Crystal record: Sn4SiGeAs8 (Pm)

This crystal was derived from Si3N4 (P63/m) by replacing 16.7% of the Si by Ge in an ordered pattern, then replacing 80% of the Si by Sn in an ordered pattern, then replacing N by As.

Method
We optimised the atoms and lattice with plane-wave r2SCAN in VASP, keeping the symmetry. For comparison we relaxed it with PBE (VASP).

Computing times, on virtual CPUs of a shared server
Method | k-points | One run
r2SCAN (VASP) | 4×4×8 | not given
r2SCAN (GPAW) | 4×4×8 | 22 min on 8 CPUs
PBE (VASP) | 4×4×8 | not given
One run is the wall time to compute the 14-atom cell from scratch, at fixed geometry with those k-points, plus any analysis of its bands, orbitals and charges, which differs between methods.

An atom moved by 1.1 Å as the cell relaxed, so its bonds may not be those that it was built with. A machine-learned potential finds that this structure, once disturbed, distorts and gains at least 71 meV per atom. The density of states is a broadened average over interpolated bands, and can be 20% or more from the value at the Fermi level itself.

Structure
data_Sn4SiGeAs8
_symmetry_space_group_name_H-M 'Pm'
_symmetry_Int_Tables_number 6
_cell_length_a 10.586
_cell_length_b 4.043
_cell_length_c 10.734
_cell_angle_alpha 90
_cell_angle_beta 118.46
_cell_angle_gamma 90
loop_
_atom_site_label
_atom_site_fract_x
_atom_site_fract_y
_atom_site_fract_z
As1 0.3434 0.5 0.6968
As2 0.6524 0 0.3299
As3 0.6006 0.5 0.6033
As4 0.754 0 0.9484
As5 0.0279 0 0.6529
As6 0.9759 0.5 0.3817
As7 0.2218 0 0.2482
As8 0.4072 0.5 0.0585
Ge1 0.6017 0.5 0.8332
Sn1 0.8298 0 0.2214
Sn2 0.7594 0 0.606
Sn3 0.2489 0.5 0.4189
Sn4 0.1697 0.5 0.8134
Si1 0.4073 0 0.1873

Stability
In r2SCAN it is unstable against its elements.

Properties
Property | r2SCAN | PBE
Formation energy (eV/atom) | 0.145 | 0.154
Volume per atom (Å³) | 28.85 | 29.64
Density of states within 0.4 eV of E_F (states/eV per atom) | 0.25 | 0.33

It has no band gap in r2SCAN. The machine-learned potential PET-OMAD-S has no result, as it relaxes the crystal to another structure.